Crystal record: LuAlCO (R-3m)

LuAlCO was modelled from ScAlCO (R-3m) by replacing Sc by Lu.

Method
Our DFT code relaxed the cell in HSE06, with our DFT code's soft PAW datasets, plane waves to 420 eV, Gaussian smearing of 0.02 eV. A copy was also relaxed with r2SCAN (our DFT code) and the machine-learned potential SevenNet-l3i5+D3(BJ).

Computing times, on virtual CPUs of a shared AMD EPYC server
Method | k-points | One run
HSE06 (our DFT code) | 8×8×8 | 64 s on 6 CPUs
HSE06 (VASP) | 5×5×5 | not given
r2SCAN (our DFT code) | 8×8×8 | 41 s on 1 CPU
rSCAN (VASP) | 8×8×8 | not given
RS-DDH (our DFT code) | 5×5×5 | 54 s on 2 CPUs
SevenNet-l3i5+D3(BJ) | n/a | under 1 s on 1 CPU
One run is the wall time to compute the 8-atom cell from scratch, at fixed geometry with those k-points, plus any analysis of its bands, orbitals and charges, which differs between methods. One run of RS-DDH (our DFT code) leaves out the run for its permittivity. Semilocal runs correct the energies, forces and stresses of HSE06 (VASP) for a coarse k-mesh, and a single run's time leaves them out.

The formation energy's elemental references include diamond-cubic C.

Structure
The crystal is trigonal (R-3m). Its primitive cell in POSCAR format:
LuAlCO
1.0
-3.3926 0 0
1.6963 -2.9381 0
1.6963 0.9794 10.2308
C O Al Lu
2 2 2 2
Direct
0.2322 0.1161 0.3484
0.7678 0.8839 0.6516
0.5984 0.2992 0.8976
0.4016 0.7008 0.1024
0.4795 0.2398 0.7193
0.5205 0.7602 0.2807
0 0 0
0 0.5 0.5

Properties
Property | Method and value
Band gap (eV) | HSE06 gives 1.29, r2SCAN gives 0.79
Formation energy (eV/atom) | HSE06 gives −1.795, r2SCAN gives −1.918, SevenNet-l3i5+D3(BJ) gives −1.824
Volume per atom (Å³) | HSE06 gives 12.75, r2SCAN gives 12.69, SevenNet-l3i5+D3(BJ) gives 12.50
Bulk modulus (GPa) | SevenNet-l3i5+D3(BJ) gives 183
Harmonic-mean electron mass (m_e) | r2SCAN gives 0.368
Harmonic-mean hole mass (m_e) | r2SCAN gives 0.40

In HSE06 the gap is indirect; the valence edge is mainly C p. Local-orbital WC in the program SIESTA disagrees on the band gap, giving 0.42 eV. LDA in the program VASP disagrees on the band gap, giving 0.44 eV.

Stability
At 0 K, PBEsol in our DFT code finds it unstable, with imaginary vibration at the zone centre (down to 45i cm⁻¹).